Relaxed structures: Rb2HfCl6

In Rb2HfCl6, every Cl atom was replaced by F or Br. Each began in the structure of Rb2HfCl6, and the atoms and the lattice relaxed within its symmetry.

Rb2HfCl6 (Fm-3m), relaxed in HSE06 (VASP):
{"group": "Fm-3m", "cell": {"a": 10.336}, "sites": [["Cl", "24e", 0, 0, 0.2363], ["Hf", "4a", 0, 0, 0], ["Rb", "8c", 0.25, 0.25, 0.25]]}

Rb2HfCl6 (Fm-3m), relaxed in r2SCAN (VASP):
{"group": "Fm-3m", "cell": {"a": 10.167}, "sites": [["Cl", "24e", 0, 0, 0.2405], ["Hf", "4a", 0, 0, 0], ["Rb", "8c", 0.25, 0.25, 0.25]]}

Rb2HfCl6 (Fm-3m), relaxed in mBEEF (VASP):
{"group": "Fm-3m", "cell": {"a": 10.295}, "sites": [["Cl", "24e", 0, 0, 0.2371], ["Hf", "4a", 0, 0, 0], ["Rb", "8c", 0.25, 0.25, 0.25]]}

Rb2HfF6 (Fm-3m), unstable to distortion according to a learned potential, relaxed in HSE06 (VASP) (doubtful: two programs disagree under PBEsol):
{"group": "Fm-3m", "cell": {"a": 8.96}, "sites": [["F", "24e", 0, 0, 0.2216], ["Hf", "4a", 0, 0, 0], ["Rb", "8c", 0.25, 0.25, 0.25]]}

Rb2HfF6 (Fm-3m), unstable to distortion according to a learned potential, relaxed in PBEsol (VASP) (doubtful: two programs disagree under PBEsol):
{"group": "Fm-3m", "cell": {"a": 8.785}, "sites": [["F", "24e", 0, 0, 0.2262], ["Hf", "4a", 0, 0, 0], ["Rb", "8c", 0.25, 0.25, 0.25]]}

Rb2HfF6 (Fm-3m), unstable to distortion according to a learned potential, relaxed in r2SCAN (VASP) (doubtful: two programs disagree under PBEsol):
{"group": "Fm-3m", "cell": {"a": 8.754}, "sites": [["F", "24e", 0, 0, 0.227], ["Hf", "4a", 0, 0, 0], ["Rb", "8c", 0.25, 0.25, 0.25]]}

Rb2HfF6 (Fm-3m), unstable to distortion according to a learned potential, relaxed in mBEEF (VASP):
{"group": "Fm-3m", "cell": {"a": 8.848}, "sites": [["F", "24e", 0, 0, 0.224], ["Hf", "4a", 0, 0, 0], ["Rb", "8c", 0.25, 0.25, 0.25]]}

Rb2HfBr6 (Fm-3m), relaxed in PBEsol (VASP):
{"group": "Fm-3m", "cell": {"a": 10.598}, "sites": [["Br", "24e", 0, 0, 0.2448], ["Hf", "4a", 0, 0, 0], ["Rb", "8c", 0.25, 0.25, 0.25]]}

Rb2HfBr6 (Fm-3m), relaxed in r2SCAN (VASP):
{"group": "Fm-3m", "cell": {"a": 10.735}, "sites": [["Br", "24e", 0, 0, 0.2428], ["Hf", "4a", 0, 0, 0], ["Rb", "8c", 0.25, 0.25, 0.25]]}

Rb2HfBr6 (Fm-3m), relaxed in mBEEF (VASP):
{"group": "Fm-3m", "cell": {"a": 10.876}, "sites": [["Br", "24e", 0, 0, 0.2392], ["Hf", "4a", 0, 0, 0], ["Rb", "8c", 0.25, 0.25, 0.25]]}

Rb2HfBr6 (Fm-3m), held on the lattice of Rb2HfCl6, relaxed in HSE06 (VASP):
{"group": "Fm-3m", "cell": {"a": 10.336}, "sites": [["Br", "24e", 0, 0, 0.2494], ["Hf", "4a", 0, 0, 0], ["Rb", "8c", 0.25, 0.25, 0.25]]}

Rb2HfBr6 (Fm-3m), held on the lattice of Rb2HfCl6, relaxed in PBEsol (VASP):
{"group": "Fm-3m", "cell": {"a": 10.083}, "sites": [["Br", "24e", 0, 0, 0.2543], ["Hf", "4a", 0, 0, 0], ["Rb", "8c", 0.25, 0.25, 0.25]]}

Rb2HfBr6 (Fm-3m), held on the lattice of Rb2HfCl6, relaxed in r2SCAN (VASP):
{"group": "Fm-3m", "cell": {"a": 10.166}, "sites": [["Br", "24e", 0, 0, 0.2529], ["Hf", "4a", 0, 0, 0], ["Rb", "8c", 0.25, 0.25, 0.25]]}

Rb2HfBr6 (Fm-3m), held on the lattice of Rb2HfCl6, relaxed in mBEEF (VASP):
{"group": "Fm-3m", "cell": {"a": 10.296}, "sites": [["Br", "24e", 0, 0, 0.2493], ["Hf", "4a", 0, 0, 0], ["Rb", "8c", 0.25, 0.25, 0.25]]}
